Computed properties of InGa3N3Sb (Pm)

This crystal was derived from InGa3P3Sb (Pm; itself made from GaP by substitution) by replacing P by N.

Method
Our DFT code relaxed the cell in r2SCAN, with our DFT code's soft PAW datasets, plane waves to 500 eV, Gaussian smearing of 0.1 eV. A copy was also relaxed with the hybrid HSE06 (our DFT code) and PBEsol (our DFT code).

Computing times, on virtual CPUs of a shared AMD EPYC server
Method | k-points | One run
r2SCAN (our DFT code) | 6×9×6 | 94 s on 1 CPU
PBEsol (our DFT code) | 6×9×6 | 65 s on 1 CPU
r2SCAN+rVV10 (VASP) | 6×9×6 | not given
HSE06 (our DFT code) | 6×9×6 | 2.3 min on 6 CPUs
One run is the wall time to compute the 8-atom cell from scratch, at fixed geometry with those k-points, plus any analysis of its bands, orbitals and charges, which differs between methods.

An atom moved by 1.0 Å as the cell relaxed, so its bonds may not be those that it was built with. The cell's proportions changed by 39% as it relaxed. A machine-learned potential finds that this structure, once disturbed, distorts and gains at least 5 meV per atom. HSE06 tends to make a metal's bands too wide and its moments too large, so a GGA is often nearer to measurement. The density of states is a broadened average over interpolated bands, and can be 20% or more from the value at the Fermi level itself.

Structure
The crystal is monoclinic (Pm). Its primitive cell in fractional coordinates:
a, b, c = 6.903, 3.282, 6.188 Å; α, β, γ = 90°, 94.12°, 90°
N 0.5072 0 0.2192
N 0.8352 0 0.5912
N 0.8544 0.5 0.0524
Ga 0.8871 0 0.8974
Ga 0.5574 0.5 0.0907
Ga 0.56 0 0.5149
In 0.972 0.5 0.4124
Sb 0.3268 0.5 0.7218

Stability
At 0 K, r2SCAN finds no imaginary vibration at the zone centre, though PBEsol finds it unstable against strain.

Properties
Method | Formation energy (eV/atom) | Volume per atom (Å³) | Density of states at E_F (states/eV per atom) | Highest phonon at Γ (cm⁻¹)
r2SCAN | −0.047 | 17.48 | 0.15 | 719
HSE06 | 0.051 | 18.06 | 0.12 | 739
PBEsol | −0.003 | 16.67 | 0.23 | 682

It has no band gap in r2SCAN. It has none in HSE06 either. With 8×12×8 k-points in place of 6×9×6, r2SCAN gives a density of states at E_F of 0.19 states/eV per atom. The tight-binding model GFN1-xTB has no result, as it failed a test of convergence.